Relaxed structures from a DFT study of As on N's site in Si3N4 (P63/m); 6h N site, As relaxed off the site, like an interstitial beside a vacancy

They can include metastable forms, forms that only their symmetry keeps from distorting, and reference structures, such as a clean host or a free molecule. Many lattices were held, and may come from another functional.

A supercell with the defect (1 As, 47 N and 36 Si atoms, charge +2), relaxed in r2SCAN:
84
Lattice="3.8027 -6.5864 5.8111 -7.6053 0 5.8111 -3.8027 -6.5864 -5.8111" pbc="T T T"
N -2.755 -8.77 -2.186
N -6.176 -6.394 -2.172
N -2.466 -4.584 -2.129
Si -3.593 -9.29 -0.777
N -8.856 -6.859 -0.768
N -1.464 -6.73 -0.751
N -1.064 -10.952 -0.676
N -5.119 -8.526 -0.713
Si -6.229 -5.44 -0.717
Si -1.606 -4.995 -0.698
N -4.846 -4.4 -0.723
N -1.368 -1.969 -0.73
N -2.603 -8.926 0.728
N -7.543 -8.822 0.736
N -0.049 -8.662 0.729
Si -5.983 -8.099 0.728
Si -8.896 -7.79 0.705
Si -1.358 -7.539 0.729
N -6.198 -6.384 0.731
Si -4.035 -3.911 0.735
N -3.806 -2.204 0.713
Si -2.212 -1.546 0.726
Si -1.072 -9.977 0.751
N -2.434 -4.58 0.752
Si -2.49 -12.066 2.198
N -3.837 -10.997 2.171
N -1.144 -10.909 2.187
Si -3.609 -9.298 2.23
N -5.133 -8.525 2.175
N -8.926 -6.814 2.167
N -1.473 -6.732 2.207
Si -6.237 -5.434 2.179
Si 1.387 -5.422 2.179
Si -1.596 -5 2.201
N -7.633 -4.385 2.171
N -4.839 -4.413 2.186
N 0.011 -4.379 2.184
Si -7.405 -2.667 2.174
Si 0.242 -2.668 2.155
N -1.343 -1.964 2.171
Si -9.2 -5.074 2.287
N -6.253 -11.236 3.564
Si -7.805 -10.485 3.629
Si -0.243 -10.463 3.644
N -2.791 -8.771 3.645
N -0.021 -8.759 3.609
Si -6 -8.09 3.636
Si 1.587 -8.118 3.63
Si -8.971 -7.74 3.635
Si -1.403 -7.726 3.638
N -6.212 -6.376 3.638
N 1.427 -6.388 3.625
N -2.424 -4.592 3.647
Si -4.017 -3.926 3.634
N -6.584 -2.168 3.616
N -3.764 -2.224 3.611
Si -2.182 -1.533 3.628
Si -5.147 -1.204 3.592
N -7.591 -8.777 3.658
Si -5.371 -11.732 4.952
N -3.826 -10.987 5.078
Si -3.606 -9.269 5.099
N -5.203 -8.585 5.095
N -1.408 -6.794 5.081
Si 1.329 -5.487 5.078
Si -6.23 -5.419 5.085
Si -1.608 -5.08 5.075
N -7.608 -4.373 5.084
N -4.827 -4.41 5.086
N -0.004 -4.403 5.083
Si -7.377 -2.66 5.076
As -7.003 -12.184 6.509
N -2.794 -8.765 6.535
Si -6.015 -8.091 6.538
Si -1.382 -7.757 6.523
N -6.208 -6.372 6.539
N 1.383 -6.399 6.543
N -2.438 -4.647 6.513
Si -4.008 -3.937 6.536
N -6.536 -2.177 6.522
Si -1.62 -5.107 7.94
N -5.209 -8.59 7.979
N -1.386 -6.815 7.973
N -4.823 -4.401 8.001

A supercell with the defect (1 As, 119 N and 90 Si atoms, charge +2), relaxed in r2SCAN:
210
Lattice="0 -13.1728 0 -11.408 -6.5864 0 0 0 -14.5277" pbc="T T T"
As -10.791 -18.764 -13.795
N -3.814 -15.371 -13.801
N -6.61 -15.348 -13.801
Si -9.824 -14.674 -13.801
Si -5.196 -14.338 -13.801
N -10.017 -12.956 -13.801
N -2.423 -12.981 -13.805
N -6.229 -11.231 -13.8
Si -7.805 -10.529 -13.8
Si -1.076 -9.973 -13.809
N -2.606 -8.923 -13.802
N -10.344 -8.76 -13.799
N -7.543 -8.824 -13.801
N -0.058 -8.654 -13.803
Si -5.985 -8.097 -13.801
Si -8.899 -7.793 -13.796
Si -1.367 -7.528 -13.802
N -6.198 -6.381 -13.801
N -2.43 -4.573 -13.801
Si -4.034 -3.908 -13.801
Si -2.218 -1.544 -13.802
N -7.631 -17.566 -12.352
N -9.022 -15.177 -12.359
N -3.819 -10.991 -12.354
N -1.095 -10.933 -12.379
N -5.125 -8.522 -12.36
N -1.363 -1.965 -12.353
Si -7.415 -15.846 -12.348
N -5.211 -13.392 -12.348
Si -2.481 -12.069 -12.336
Si -10.028 -12.005 -12.343
Si -5.417 -11.681 -12.345
N -11.402 -10.957 -12.35
N -8.617 -11.005 -12.346
Si -3.602 -9.293 -12.295
Si -11.176 -9.245 -12.347
N -8.879 -6.847 -12.325
N -1.482 -6.724 -12.321
Si -6.229 -5.436 -12.346
Si -1.604 -4.986 -12.331
N -4.836 -4.408 -12.346
Si -9.179 -18.297 -12.215
N -3.81 -15.364 -10.902
N -6.607 -15.348 -10.901
Si -9.826 -14.685 -10.893
Si -5.196 -14.335 -10.89
N -10.01 -12.965 -10.901
N -2.375 -12.977 -10.893
N -6.224 -11.219 -10.896
Si -7.805 -10.519 -10.888
Si -0.216 -10.473 -10.885
N -10.377 -8.756 -10.89
N -7.569 -8.807 -10.889
N -2.771 -8.776 -10.889
N -0.018 -8.763 -10.926
Si -5.992 -8.098 -10.887
Si -8.951 -7.781 -10.86
Si -1.396 -7.716 -10.881
N -6.194 -6.38 -10.894
N -2.433 -4.574 -10.88
Si -4.03 -3.903 -10.887
Si -2.21 -1.538 -10.89
N -10.063 -17.81 -10.828
N -3.803 -10.984 -9.453
Si -9.201 -18.256 -9.393
Si -7.407 -15.85 -9.44
N -8.995 -15.147 -9.448
N -5.215 -13.386 -9.443
Si -10.03 -12.017 -9.438
Si -2.421 -12.02 -9.435
Si -5.394 -11.665 -9.437
N -8.622 -11.005 -9.443
N -1.031 -10.983 -9.45
Si -11.195 -9.259 -9.436
Si -3.588 -9.27 -9.424
N -5.162 -8.552 -9.441
N -8.997 -6.805 -9.431
N -1.425 -6.78 -9.439
Si -6.227 -5.432 -9.435
Si -1.597 -5.05 -9.433
N -7.616 -4.397 -9.445
N -4.832 -4.406 -9.44
N 0 -4.389 -9.448
N -1.372 -1.971 -9.442
N -10.05 -17.8 -7.971
N -6.597 -15.35 -7.992
N -3.806 -15.368 -7.992
Si -9.822 -14.69 -7.988
Si -5.19 -14.334 -7.987
N -10.005 -12.968 -7.991
N -2.39 -12.969 -7.992
N -6.228 -11.208 -7.991
Si -7.813 -10.507 -7.987
Si -0.22 -10.494 -7.986
N -10.387 -8.766 -7.987
N -7.599 -8.792 -7.99
N -2.779 -8.767 -7.986
N -0.005 -8.78 -8
Si -6.011 -8.108 -7.986
Si -8.98 -7.755 -7.978
Si -1.385 -7.737 -7.985
N -6.197 -6.384 -7.989
N -2.433 -4.611 -7.986
Si -4.019 -3.91 -7.986
Si -2.213 -1.523 -7.988
Si -9.201 -18.25 -6.537
Si -7.403 -15.85 -6.537
N -8.988 -15.146 -6.537
N -5.217 -13.383 -6.537
Si -10.03 -12.018 -6.537
Si -2.426 -12.02 -6.539
Si -5.397 -11.66 -6.537
N -8.624 -11.004 -6.537
N -3.807 -10.981 -6.538
N -1.033 -10.99 -6.54
Si -11.201 -9.263 -6.536
Si -3.593 -9.266 -6.537
N -5.174 -8.557 -6.536
N -9.008 -6.799 -6.535
N -1.414 -6.788 -6.538
Si -6.227 -5.433 -6.537
Si -1.596 -5.063 -6.537
N -7.613 -4.396 -6.537
N -4.829 -4.409 -6.537
N -0.003 -4.392 -6.537
N -1.376 -1.97 -6.537
N -10.051 -17.798 -5.104
N -3.807 -15.368 -5.082
N -6.597 -15.35 -5.082
Si -9.822 -14.689 -5.087
Si -5.191 -14.333 -5.087
N -10.005 -12.967 -5.083
N -2.392 -12.969 -5.086
N -6.23 -11.207 -5.083
Si -7.814 -10.506 -5.086
Si -0.221 -10.494 -5.092
N -10.388 -8.765 -5.085
N -7.601 -8.79 -5.081
N -2.781 -8.766 -5.089
N -0.006 -8.779 -5.077
Si -6.013 -8.107 -5.087
Si -8.982 -7.754 -5.092
Si -1.386 -7.736 -5.09
N -6.199 -6.383 -5.084
N -2.434 -4.61 -5.089
Si -4.02 -3.91 -5.088
Si -2.214 -1.522 -5.088
Si -9.204 -18.253 -3.68
Si -3.591 -9.268 -3.651
N -7.619 -17.568 -3.629
Si -7.409 -15.849 -3.635
N -8.996 -15.146 -3.627
N -5.217 -13.384 -3.631
Si -10.03 -12.015 -3.635
Si -2.423 -12.019 -3.643
Si -5.397 -11.663 -3.637
N -8.624 -11.002 -3.63
N -3.805 -10.982 -3.622
N -1.034 -10.983 -3.631
Si -11.197 -9.258 -3.637
N -5.165 -8.551 -3.632
N -9.001 -6.802 -3.639
N -1.426 -6.778 -3.637
Si -6.23 -5.431 -3.639
Si -1.598 -5.048 -3.641
N -4.833 -4.406 -3.634
N -0.001 -4.387 -3.625
N -1.373 -1.97 -3.633
N -10.068 -17.805 -2.247
N -3.811 -15.364 -2.173
N -6.608 -15.347 -2.174
Si -9.828 -14.684 -2.183
Si -5.197 -14.334 -2.185
N -10.01 -12.964 -2.173
N -2.379 -12.977 -2.186
N -6.229 -11.216 -2.179
Si -7.809 -10.514 -2.184
Si -0.224 -10.47 -2.195
N -10.38 -8.754 -2.182
N -7.574 -8.801 -2.179
N -2.775 -8.771 -2.187
N -0.02 -8.761 -2.152
Si -5.995 -8.096 -2.186
Si -8.958 -7.775 -2.207
Si -1.399 -7.714 -2.195
N -6.199 -6.378 -2.179
N -2.434 -4.573 -2.194
Si -4.031 -3.903 -2.187
Si -2.211 -1.537 -2.185
Si -9.186 -18.282 -0.856
Si -3.604 -9.293 -0.781
N -1.483 -6.723 -0.754
N -7.633 -17.563 -0.721
Si -7.415 -15.843 -0.727
N -9.023 -15.175 -0.717
N -5.214 -13.391 -0.726
Si -2.486 -12.066 -0.745
Si -10.029 -12.005 -0.73
Si -5.421 -11.68 -0.729
N -11.403 -10.957 -0.723
N -8.617 -11.003 -0.726
N -3.826 -10.99 -0.721
N -1.115 -10.922 -0.715
Si -11.177 -9.245 -0.725
N -5.126 -8.52 -0.715
N -8.896 -6.837 -0.736
Si -6.231 -5.434 -0.727
Si -1.604 -4.985 -0.743
N -4.837 -4.408 -0.728
N -1.364 -1.965 -0.723

A supercell with the defect (1 As, 47 N and 36 Si atoms, charge +2), relaxed in HSE06:
84
Lattice="3.7991 -6.5802 5.8041 -7.5982 0 5.8041 -3.7991 -6.5802 -5.8041" pbc="T T T"
N -2.753 -8.767 -2.182
N -6.177 -6.394 -2.163
N -2.479 -4.573 -2.13
Si -3.591 -9.28 -0.773
N -8.837 -6.864 -0.781
N -1.473 -6.719 -0.756
N -5.119 -8.523 -0.707
Si -6.233 -5.439 -0.712
Si -1.616 -4.984 -0.701
N -4.852 -4.397 -0.713
N -1.373 -1.969 -0.726
N -1.019 -10.971 -0.631
N -2.604 -8.915 0.728
N -7.546 -8.813 0.742
N -0.059 -8.65 0.733
Si -5.986 -8.095 0.731
Si -8.898 -7.779 0.695
Si -1.362 -7.526 0.724
N -6.203 -6.382 0.735
Si -4.041 -3.909 0.74
N -3.809 -2.204 0.714
Si -2.215 -1.551 0.731
Si -1.082 -9.962 0.779
N -2.44 -4.574 0.752
N -8.963 -6.792 2.148
Si -2.499 -12.054 2.207
N -3.846 -10.988 2.169
N -1.176 -10.886 2.211
Si -3.611 -9.292 2.231
N -5.135 -8.518 2.176
N -1.479 -6.723 2.202
Si -6.246 -5.429 2.18
Si 1.38 -5.418 2.183
Si -1.6 -4.993 2.198
N -7.641 -4.379 2.164
N -4.845 -4.415 2.188
N 0.007 -4.376 2.184
Si -7.404 -2.664 2.172
Si 0.24 -2.668 2.153
N -1.344 -1.967 2.173
Si -9.215 -5.05 2.274
N -6.251 -11.226 3.561
Si -7.796 -10.472 3.633
Si -0.263 -10.449 3.647
N -2.799 -8.756 3.644
N -0.03 -8.748 3.608
Si -6.001 -8.082 3.634
Si 1.578 -8.113 3.63
Si -8.974 -7.722 3.621
Si -1.41 -7.715 3.633
N -6.221 -6.37 3.636
N 1.427 -6.381 3.63
N -2.424 -4.589 3.645
Si -4.02 -3.929 3.633
N -6.581 -2.168 3.611
N -3.762 -2.232 3.601
Si -2.185 -1.538 3.627
Si -5.139 -1.211 3.581
N -7.595 -8.764 3.653
Si -5.364 -11.741 4.939
N -3.831 -10.979 5.073
Si -3.612 -9.263 5.094
N -5.207 -8.578 5.092
N -1.409 -6.784 5.076
Si 1.332 -5.489 5.087
Si -6.235 -5.414 5.082
Si -1.604 -5.072 5.071
N -7.61 -4.369 5.077
N -4.831 -4.409 5.085
N 0.005 -4.399 5.082
Si -7.375 -2.659 5.069
As -7.026 -12.174 6.463
N -2.798 -8.756 6.527
Si -6.017 -8.082 6.534
Si -1.386 -7.75 6.513
N -6.211 -6.365 6.536
N 1.379 -6.397 6.547
N -2.442 -4.64 6.504
Si -4.014 -3.932 6.533
N -6.535 -2.177 6.511
Si -1.627 -5.103 7.929
N -5.212 -8.582 7.973
N -1.389 -6.81 7.961
N -4.823 -4.398 8.002

A supercell with the defect (1 As, 47 N and 36 Si atoms, charge +2), relaxed in PBEsol:
84
Lattice="3.8129 -6.6042 5.8211 -7.6259 0 5.8211 -3.8129 -6.6042 -5.8211" pbc="T T T"
N -2.755 -8.794 -2.188
N -6.203 -6.425 -2.171
N -2.49 -4.585 -2.134
Si -3.596 -9.313 -0.774
N -8.871 -6.868 -0.773
N -1.472 -6.736 -0.755
N -1.061 -11.005 -0.661
N -5.133 -8.557 -0.71
Si -6.266 -5.466 -0.716
Si -1.623 -4.994 -0.701
N -4.88 -4.415 -0.719
N -1.372 -1.984 -0.729
N -2.608 -8.942 0.731
N -7.574 -8.845 0.743
N -0.052 -8.69 0.731
Si -6.006 -8.133 0.732
Si -8.923 -7.794 0.704
Si -1.354 -7.549 0.729
N -6.23 -6.413 0.736
Si -4.067 -3.922 0.74
N -3.823 -2.212 0.716
Si -2.219 -1.567 0.731
Si -1.085 -10.009 0.764
N -2.455 -4.583 0.755
Si -2.515 -12.11 2.207
N -3.855 -11.025 2.175
N -1.17 -10.945 2.202
Si -3.613 -9.323 2.235
N -5.148 -8.554 2.181
N -8.967 -6.812 2.165
N -1.479 -6.739 2.212
Si -6.274 -5.457 2.186
Si 1.376 -5.447 2.186
Si -1.61 -5.001 2.206
N -7.663 -4.395 2.175
N -4.872 -4.43 2.194
N 0.006 -4.391 2.19
Si -7.418 -2.675 2.179
Si 0.25 -2.678 2.161
N -1.344 -1.98 2.179
Si -9.249 -5.061 2.276
N -6.283 -11.259 3.574
Si -7.842 -10.512 3.641
N -0.029 -8.784 3.615
Si 1.587 -8.155 3.639
Si -6.02 -8.123 3.644
Si -8.995 -7.745 3.639
Si -1.405 -7.736 3.644
N -6.246 -6.404 3.647
N 1.423 -6.418 3.634
Si -4.047 -3.938 3.643
N -6.597 -2.169 3.623
N -3.78 -2.234 3.617
Si -2.19 -1.552 3.638
Si -5.155 -1.199 3.598
Si -0.267 -10.491 3.656
N -7.621 -8.8 3.666
N -2.795 -8.789 3.654
N -2.442 -4.595 3.656
Si -5.402 -11.756 4.974
N -3.845 -11.016 5.089
Si -3.611 -9.297 5.109
N -5.217 -8.618 5.105
N -1.407 -6.8 5.091
Si 1.323 -5.516 5.093
Si -6.264 -5.443 5.096
Si -1.617 -5.08 5.087
N -7.636 -4.383 5.094
N -4.859 -4.426 5.099
N -0.003 -4.413 5.096
Si -7.391 -2.668 5.085
As -7.065 -12.237 6.513
N -2.797 -8.783 6.548
Si -1.383 -7.768 6.535
N -2.457 -4.648 6.526
N -6.552 -2.176 6.533
Si -6.033 -8.125 6.551
N -6.241 -6.4 6.553
N 1.384 -6.431 6.56
Si -4.039 -3.945 6.551
N -5.225 -8.626 7.995
N -1.386 -6.821 7.987
Si -1.635 -5.108 7.958
N -4.853 -4.417 8.02
